Relaxed structures: SiO2

In SiO2, every O atom was replaced by S or Se. Each began in the structure of SiO2, and the atoms and the lattice relaxed within its symmetry.

SiS2 (P41212), relaxed in PBEsol (VASP):
{"group": "P4_12_12", "cell": {"a": 5.702, "c": 7.914}, "sites": [["S", "8b", 0.207, 0.2136, 0.7617], ["Si", "4a", 0.1693, 0.8307, 0.25]]}

SiSe2 (P41212), relaxed in PBEsol (VASP):
{"group": "P4_12_12", "cell": {"a": 6.005, "c": 8.381}, "sites": [["Se", "8b", 0.2113, 0.2179, 0.243], ["Si", "4a", 0.1657, 0.8343, 0.25]]}

SiSe2 (P41212), relaxed in PBE (GPAW):
{"group": "P4_12_12", "cell": {"a": 6.164, "c": 8.652}, "sites": [["Se", "8b", 0.205, 0.2139, 0.7632], ["Si", "4a", 0.1725, 0.8275, 0.25]]}
